Relaxed structures: Mo2SSeTe2

One point defect at a time was put into Mo2SSeTe2: Te-on-S antisite; Te vacancy (site 2 of 2); Se-on-Te antisite (site 2 of 2). The perfect cell has 24 atoms. Its lattice was held, and the atoms relaxed.

Mo2SSeTe2 (P3m1), relaxed in PBE+D3(BJ):
{"group": "P3m1", "cell": {"a": 3.352, "c": 12.98}, "sites": [["Mo", "1b", "1/3", "2/3", 0.7638], ["Mo", "1c", "2/3", "1/3", 0.2544], ["S", "1c", "2/3", "1/3", 0.8766], ["Se", "1b", "1/3", "2/3", 0.3798], ["Te", "1b", "1/3", "2/3", 0.1084], ["Te", "1c", "2/3", "1/3", 0.6171]]}

A neutral Te-on-S antisite in Mo2SSeTe2 (P3m1), 24-atom cell, relaxed in PBE+D3(BJ):
{"group": "P3m1", "cell": {"a": 6.704, "c": 12.98}, "sites": [["Mo", "1b", "1/3", "2/3", 0.7439], ["Mo", "1c", "2/3", "1/3", 0.2414], ["Mo", "3d", 0.1612, 0.3224, 0.2422], ["Mo", "3d", 0.3347, 0.1673, 0.7421], ["S", "3d", 0.3334, 0.1667, 0.1283], ["Se", "1c", "2/3", "1/3", 0.617], ["Se", "3d", 0.1673, 0.3347, 0.6176], ["Te", "1b", "1/3", "2/3", 0.1036], ["Te", "1b", "1/3", "2/3", 0.3824], ["Te", "1c", "2/3", "1/3", 0.8894], ["Te", "3d", 0.1648, 0.3297, 0.8876], ["Te", "3d", 0.3353, 0.1676, 0.3897]]}

A neutral Te vacancy (site 2 of 2) in Mo2SSeTe2 (P3m1), 24-atom cell, spin-polarized, relaxed in PBE+D3(BJ):
{"group": "P3m1", "cell": {"a": 6.704, "c": 12.98}, "sites": [["Mo", "1a", 0, 0, 0.7462], ["Mo", "1b", "1/3", "2/3", 0.2346], ["Mo", "3d", 0.3212, 0.1606, 0.2359], ["Mo", "3d", 0.5002, 0.0004, 0.7457], ["S", "1a", 0, 0, 0.1212], ["S", "3d", 0.5039, 0.0079, 0.1248], ["Se", "1b", "1/3", "2/3", 0.6207], ["Se", "3d", 0.3324, 0.1662, 0.6202], ["Te", "1b", "1/3", "2/3", 0.8917], ["Te", "3d", 0.0019, 0.501, 0.3823], ["Te", "3d", 0.3336, 0.1668, 0.8919]]}

A neutral Se-on-Te antisite (site 2 of 2) in Mo2SSeTe2 (P3m1), 24-atom cell, relaxed in PBE+D3(BJ):
{"group": "P3m1", "cell": {"a": 6.704, "c": 12.98}, "sites": [["Mo", "1a", 0, 0, 0.7457], ["Mo", "1b", "1/3", "2/3", 0.2378], ["Mo", "3d", 0.3287, 0.1643, 0.2384], ["Mo", "3d", 0.5002, 0.0005, 0.7451], ["S", "1a", 0, 0, 0.1227], ["S", "3d", 0.5006, 0.0011, 0.1258], ["Se", "1a", 0, 0, 0.3678], ["Se", "1b", "1/3", "2/3", 0.6201], ["Se", "3d", 0.3321, 0.1661, 0.6196], ["Te", "1b", "1/3", "2/3", 0.8911], ["Te", "3d", 0, 0.5, 0.3846], ["Te", "3d", 0.3337, 0.1669, 0.8914]]}
